Relaxed structures: PbZrO3

A uniaxial stress strained PbZrO3 along [001]. Positive strain is tensile. The atoms and the rest of the lattice relaxed, so that the only stress is the imposed one.

PbZrO3 (Amm2), unstable to distortion according to a learned potential, relaxed in HSE06:
{"group": "Amm2", "cell": {"a": 4.129, "b": 5.877, "c": 6.014}, "sites": [["O", "2a", 0, 0, 0.6138], ["O", "4e", 0.5, 0.2347, 0.8518], ["Pb", "2a", 0, 0, 0.0014], ["Zr", "2b", 0.5, 0, 0.5631]]}

PbZrO3 (Amm2), unstable to distortion according to a learned potential, relaxed in r2SCAN+SOC:
{"group": "Amm2", "cell": {"a": 4.133, "b": 5.897, "c": 6.025}, "sites": [["O", "2a", 0, 0, 0.6154], ["O", "4e", 0.5, 0.2341, 0.8517], ["Pb", "2a", 0, 0, 0.0012], ["Zr", "2b", 0.5, 0, 0.562]]}

PbZrO3 (Amm2), -1.5% uniaxial strain along [001], relaxed in HSE06:
{"group": "Amm2", "cell": {"a": 4.141, "b": 5.902, "c": 5.924}, "sites": [["O", "2a", 0, 0, 0.6116], ["O", "4e", 0.5, 0.2336, 0.8513], ["Pb", "2a", 0, 0, 0.0047], ["Zr", "2b", 0.5, 0, 0.5631]]}

PbZrO3 (Amm2), -1.5% uniaxial strain along [001], relaxed in PBEsol:
{"group": "Amm2", "cell": {"a": 4.127, "b": 5.891, "c": 5.905}, "sites": [["O", "2a", 0, 0, 0.6104], ["O", "4e", 0.5, 0.2325, 0.8504], ["Pb", "2a", 0, 0, 0.0084], ["Zr", "2b", 0.5, 0, 0.5624]]}

PbZrO3 (Amm2), -1.5% uniaxial strain along [001], relaxed in r2SCAN:
{"group": "Amm2", "cell": {"a": 4.146, "b": 5.921, "c": 5.933}, "sites": [["O", "2a", 0, 0, 0.6117], ["O", "4e", 0.5, 0.2331, 0.8509], ["Pb", "2a", 0, 0, 0.0063], ["Zr", "2b", 0.5, 0, 0.5621]]}

PbZrO3 (Amm2), -1.5% uniaxial strain along [001], relaxed in r2SCAN+SOC:
{"group": "Amm2", "cell": {"a": 4.146, "b": 5.924, "c": 5.935}, "sites": [["O", "2a", 0, 0, 0.6131], ["O", "4e", 0.5, 0.2329, 0.8513], ["Pb", "2a", 0, 0, 0.0043], ["Zr", "2b", 0.5, 0, 0.5618]]}

PbZrO3 (Amm2), -0.75% uniaxial strain along [001], relaxed in HSE06:
{"group": "Amm2", "cell": {"a": 4.135, "b": 5.889, "c": 5.969}, "sites": [["O", "2a", 0, 0, 0.6127], ["O", "4e", 0.5, 0.2341, 0.8515], ["Pb", "2a", 0, 0, 0.0031], ["Zr", "2b", 0.5, 0, 0.5632]]}

PbZrO3 (Amm2), -0.75% uniaxial strain along [001], relaxed in PBEsol:
{"group": "Amm2", "cell": {"a": 4.121, "b": 5.876, "c": 5.95}, "sites": [["O", "2a", 0, 0, 0.6117], ["O", "4e", 0.5, 0.2331, 0.8504], ["Pb", "2a", 0, 0, 0.0068], ["Zr", "2b", 0.5, 0, 0.5626]]}

PbZrO3 (Amm2), -0.75% uniaxial strain along [001], relaxed in r2SCAN:
{"group": "Amm2", "cell": {"a": 4.14, "b": 5.907, "c": 5.978}, "sites": [["O", "2a", 0, 0, 0.6129], ["O", "4e", 0.5, 0.2337, 0.8511], ["Pb", "2a", 0, 0, 0.0047], ["Zr", "2b", 0.5, 0, 0.5622]]}

PbZrO3 (Amm2), -0.75% uniaxial strain along [001], relaxed in r2SCAN+SOC:
{"group": "Amm2", "cell": {"a": 4.14, "b": 5.91, "c": 5.98}, "sites": [["O", "2a", 0, 0, 0.6143], ["O", "4e", 0.5, 0.2335, 0.8515], ["Pb", "2a", 0, 0, 0.0028], ["Zr", "2b", 0.5, 0, 0.5619]]}

PbZrO3 (Amm2), +0.75% uniaxial strain along [001], relaxed in HSE06:
{"group": "Amm2", "cell": {"a": 4.122, "b": 5.866, "c": 6.059}, "sites": [["O", "2a", 0, 0, 0.6149], ["O", "4e", 0.5, 0.2352, 0.8522], ["Pb", "2a", 0, 0, 0.9997], ["Zr", "2b", 0.5, 0, 0.563]]}

PbZrO3 (Amm2), +0.75% uniaxial strain along [001], relaxed in PBEsol:
{"group": "Amm2", "cell": {"a": 4.11, "b": 5.848, "c": 6.04}, "sites": [["O", "2a", 0, 0, 0.6141], ["O", "4e", 0.5, 0.2343, 0.8508], ["Pb", "2a", 0, 0, 0.0035], ["Zr", "2b", 0.5, 0, 0.5627]]}

PbZrO3 (Amm2), +0.75% uniaxial strain along [001], relaxed in r2SCAN:
{"group": "Amm2", "cell": {"a": 4.127, "b": 5.882, "c": 6.069}, "sites": [["O", "2a", 0, 0, 0.6152], ["O", "4e", 0.5, 0.2348, 0.8516], ["Pb", "2a", 0, 0, 0.0014], ["Zr", "2b", 0.5, 0, 0.5622]]}

PbZrO3 (Amm2), +0.75% uniaxial strain along [001], relaxed in r2SCAN+SOC:
{"group": "Amm2", "cell": {"a": 4.127, "b": 5.885, "c": 6.07}, "sites": [["O", "2a", 0, 0, 0.6165], ["O", "4e", 0.5, 0.2346, 0.852], ["Pb", "2a", 0, 0, 0.9996], ["Zr", "2b", 0.5, 0, 0.5619]]}

PbZrO3 (Amm2), +1.5% uniaxial strain along [001], relaxed in HSE06:
{"group": "Amm2", "cell": {"a": 4.115, "b": 5.855, "c": 6.104}, "sites": [["O", "2a", 0, 0, 0.616], ["O", "4e", 0.5, 0.2357, 0.8526], ["Pb", "2a", 0, 0, 0.998], ["Zr", "2b", 0.5, 0, 0.5628]]}

PbZrO3 (Amm2), +1.5% uniaxial strain along [001], relaxed in PBEsol:
{"group": "Amm2", "cell": {"a": 4.104, "b": 5.835, "c": 6.085}, "sites": [["O", "2a", 0, 0, 0.6153], ["O", "4e", 0.5, 0.2349, 0.8511], ["Pb", "2a", 0, 0, 0.0018], ["Zr", "2b", 0.5, 0, 0.5627]]}

PbZrO3 (Amm2), +1.5% uniaxial strain along [001], relaxed in r2SCAN:
{"group": "Amm2", "cell": {"a": 4.121, "b": 5.871, "c": 6.114}, "sites": [["O", "2a", 0, 0, 0.6163], ["O", "4e", 0.5, 0.2353, 0.852], ["Pb", "2a", 0, 0, 0.9997], ["Zr", "2b", 0.5, 0, 0.562]]}

PbZrO3 (Amm2), +1.5% uniaxial strain along [001], relaxed in r2SCAN+SOC:
{"group": "Amm2", "cell": {"a": 4.12, "b": 5.874, "c": 6.116}, "sites": [["O", "2a", 0, 0, 0.6175], ["O", "4e", 0.5, 0.2352, 0.8524], ["Pb", "2a", 0, 0, 0.9979], ["Zr", "2b", 0.5, 0, 0.5618]]}

PbZrO3 (Amm2), +1.5% uniaxial strain along [001], other dimensions held, relaxed in HSE06:
{"group": "Amm2", "cell": {"a": 4.129, "b": 5.877, "c": 6.104}, "sites": [["O", "2a", 0, 0, 0.6157], ["O", "4e", 0.5, 0.2358, 0.8532], ["Pb", "2a", 0, 0, 0.9972], ["Zr", "2b", 0.5, 0, 0.5627]]}

PbZrO3 (Amm2), +1.5% uniaxial strain along [001], other dimensions held, relaxed in PBEsol:
{"group": "Amm2", "cell": {"a": 4.115, "b": 5.862, "c": 6.085}, "sites": [["O", "2a", 0, 0, 0.6149], ["O", "4e", 0.5, 0.2349, 0.8517], ["Pb", "2a", 0, 0, 0.001], ["Zr", "2b", 0.5, 0, 0.5626]]}

PbZrO3 (Amm2), +1.5% uniaxial strain along [001], other dimensions held, relaxed in r2SCAN:
{"group": "Amm2", "cell": {"a": 4.134, "b": 5.894, "c": 6.114}, "sites": [["O", "2a", 0, 0, 0.6159], ["O", "4e", 0.5, 0.2353, 0.8526], ["Pb", "2a", 0, 0, 0.9989], ["Zr", "2b", 0.5, 0, 0.562]]}

PbZrO3 (Amm2), +1.5% uniaxial strain along [001], other dimensions held, relaxed in r2SCAN+SOC:
{"group": "Amm2", "cell": {"a": 4.133, "b": 5.897, "c": 6.116}, "sites": [["O", "2a", 0, 0, 0.6172], ["O", "4e", 0.5, 0.2352, 0.8529], ["Pb", "2a", 0, 0, 0.9972], ["Zr", "2b", 0.5, 0, 0.5618]]}
